Relaxed structures: Cd3S2Se

In Cd3S2Se, every Cd atom was replaced by Mg, Zn, Hg or Pb. Each began in the structure of Cd3S2Se, and the atoms and the lattice relaxed within its symmetry.

Mg3S2Se (P31m), relaxed in PBEsol (VASP):
{"group": "P31m", "cell": {"a": 7.082, "c": 6.537}, "sites": [["Mg", "1a", 0, 0, 0.0023], ["Mg", "2b", "1/3", "2/3", 0.983], ["Mg", "3c", 0, 0.6779, 0.5062], ["S", "1a", 0, 0, 0.3781], ["S", "3c", 0, 0.6705, 0.8808], ["Se", "2b", "1/3", "2/3", 0.3774]]}

Zn3S2Se (P31m), relaxed in PBEsol (VASP):
{"group": "P31m", "cell": {"a": 6.665, "c": 6.32}, "sites": [["S", "1a", 0, 0, 0.3747], ["S", "3c", 0, 0.6703, 0.8767], ["Se", "2b", "1/3", "2/3", 0.3741], ["Zn", "1a", 0, 0, 0.0052], ["Zn", "2b", "1/3", "2/3", 0.9879], ["Zn", "3c", 0, 0.6785, 0.5094]]}

Hg3S2Se (P31m), held on the lattice of Cd3S2Se, relaxed in PBEsol (VASP):
{"group": "P31m", "cell": {"a": 7.253, "c": 6.825}, "sites": [["Hg", "1a", 0, 0, 0.0045], ["Hg", "2b", "1/3", "2/3", 0.9865], ["Hg", "3c", 0, 0.6766, 0.5082], ["S", "1a", 0, 0, 0.3755], ["S", "3c", 0, 0.6701, 0.8788], ["Se", "2b", "1/3", "2/3", 0.374]]}
